Relaxed structures: Au5Cu

The outermost plane of Au on both faces of a (010) film of Au5Cu was replaced by Li, Pd or Ag. The film has 36 atoms in its cell. They relaxed, at the in-plane lattice that an earlier step gave it.

A (010) film of Au5Cu, about 8 Å thick ({11-20} on the underlying hexagonal axes), relaxed in PBEsol:
36
Lattice="14.4049 0 0 0 4.6714 0 0 0 20.1078" pbc="T T F"
Au 3.867 2.336 6.521
Au 8.668 2.336 6.453
Au 13.689 2.336 6.512
Au 2.343 0 6.614
Au 12.308 0 6.561
Cu 7.296 0 6.862
Au 11.204 2.336 7.64
Au 9.687 0 7.678
Au 4.866 0 7.78
Au 6.337 2.336 7.759
Au 1.547 2.336 7.916
Cu 0.057 0 8
Au 8.789 2.336 9.228
Cu 7.129 0 9.358
Au 12.055 0 9.38
Au 3.986 2.336 9.416
Au 13.645 2.336 9.412
Au 2.256 0 9.487
Au 9.459 0 10.621
Au 4.853 0 10.728
Cu 14.331 0 10.75
Au 6.443 2.336 10.696
Au 11.188 2.336 10.692
Au 1.587 2.336 10.88
Cu 7.259 0 12.108
Au 8.749 2.336 12.191
Au 12.068 0 12.328
Au 13.539 2.336 12.349
Au 2.484 0 12.43
Au 4.001 2.336 12.468
Cu 0.093 0 13.245
Au 5.106 0 13.547
Au 9.546 0 13.494
Au 6.487 2.336 13.596
Au 11.069 2.336 13.587
Au 1.466 2.336 13.654

A (010) film of Au5Cu, about 8 Å thick ({11-20} on the underlying hexagonal axes), with Li for the outermost Au, relaxed in PBEsol:
36
Lattice="14.4049 0 0 0 4.6714 0 0 0 20.1827" pbc="T T F"
Li 11.728 0 6.585
Li 8.834 2.336 6.601
Li 4.126 2.336 6.736
Li 2.224 0 6.763
Li 13.708 2.336 6.791
Cu 7.159 0 7.046
Au 6.458 2.336 7.81
Au 11.226 2.336 7.766
Au 9.539 0 7.879
Au 1.597 2.336 7.86
Au 4.818 0 7.976
Cu 0.097 0 8.216
Au 12.103 0 9.209
Au 8.798 2.336 9.317
Au 2.403 0 9.391
Au 4.033 2.336 9.379
Au 13.651 2.336 9.38
Cu 7.228 0 9.478
Cu 0.026 0 10.704
Au 9.605 0 10.791
Au 6.449 2.336 10.803
Au 11.235 2.336 10.803
Au 1.595 2.336 10.866
Au 4.9 0 10.974
Cu 7.3 0 11.966
Au 12.02 0 12.207
Au 2.337 0 12.303
Au 8.799 2.336 12.323
Au 4.024 2.336 12.417
Au 13.661 2.336 12.373
Cu 14.361 0 13.137
Li 9.426 0 13.419
Li 6.506 2.336 13.392
Li 11.328 2.336 13.446
Li 4.525 0 13.597
Li 1.632 2.336 13.581

A (010) film of Au5Cu, about 8 Å thick ({11-20} on the underlying hexagonal axes), with Pd for the outermost Au, relaxed in PBEsol:
36
Lattice="14.4049 0 0 0 4.6714 0 0 0 20.1827" pbc="T T F"
Pd 8.676 2.336 6.604
Pd 3.863 2.336 6.678
Pd 13.635 2.336 6.667
Pd 2.37 0 6.778
Pd 12.323 0 6.803
Cu 7.304 0 6.949
Au 11.183 2.336 7.736
Au 4.858 0 7.815
Au 9.685 0 7.766
Au 6.339 2.336 7.85
Au 1.533 2.336 7.942
Cu 0.077 0 8.088
Au 8.756 2.336 9.283
Cu 7.173 0 9.394
Au 3.971 2.336 9.418
Au 13.622 2.336 9.396
Au 2.29 0 9.493
Au 12.07 0 9.464
Au 4.868 0 10.719
Au 9.493 0 10.69
Cu 14.375 0 10.788
Au 6.42 2.336 10.787
Au 11.173 2.336 10.764
Au 1.554 2.336 10.9
Cu 7.279 0 12.095
Au 8.736 2.336 12.241
Au 13.541 2.336 12.333
Au 2.482 0 12.417
Au 12.061 0 12.368
Au 3.98 2.336 12.447
Cu 0.101 0 13.234
Pd 5.121 0 13.38
Pd 9.573 0 13.405
Pd 6.433 2.336 13.515
Pd 11.065 2.336 13.504
Pd 1.473 2.336 13.578

A (010) film of Au5Cu, about 8 Å thick ({11-20} on the underlying hexagonal axes), with Ag for the outermost Au, relaxed in PBEsol:
36
Lattice="14.4049 0 0 0 4.6714 0 0 0 20.1827" pbc="T T F"
Ag 3.916 2.336 6.543
Ag 8.743 2.336 6.48
Ag 2.258 0 6.614
Ag 12.22 0 6.581
Ag 13.715 2.336 6.557
Cu 7.243 0 6.984
Au 9.642 0 7.784
Au 6.381 2.336 7.798
Au 11.233 2.336 7.751
Au 4.817 0 7.864
Au 1.579 2.336 7.944
Cu 0.019 0 8.109
Au 8.792 2.336 9.277
Cu 7.156 0 9.443
Au 12.054 0 9.383
Au 4.01 2.336 9.407
Au 13.653 2.336 9.42
Au 2.298 0 9.464
Au 9.501 0 10.719
Cu 14.359 0 10.74
Au 4.852 0 10.8
Au 6.45 2.336 10.763
Au 11.213 2.336 10.776
Au 1.589 2.336 10.906
Cu 7.222 0 12.074
Au 8.781 2.336 12.239
Au 12.02 0 12.319
Au 2.44 0 12.399
Au 4.03 2.336 12.431
Au 13.584 2.336 12.385
Cu 0.041 0 13.199
Ag 5.017 0 13.602
Ag 9.46 0 13.569
Ag 6.512 2.336 13.626
Ag 11.118 2.336 13.639
Ag 1.541 2.336 13.703
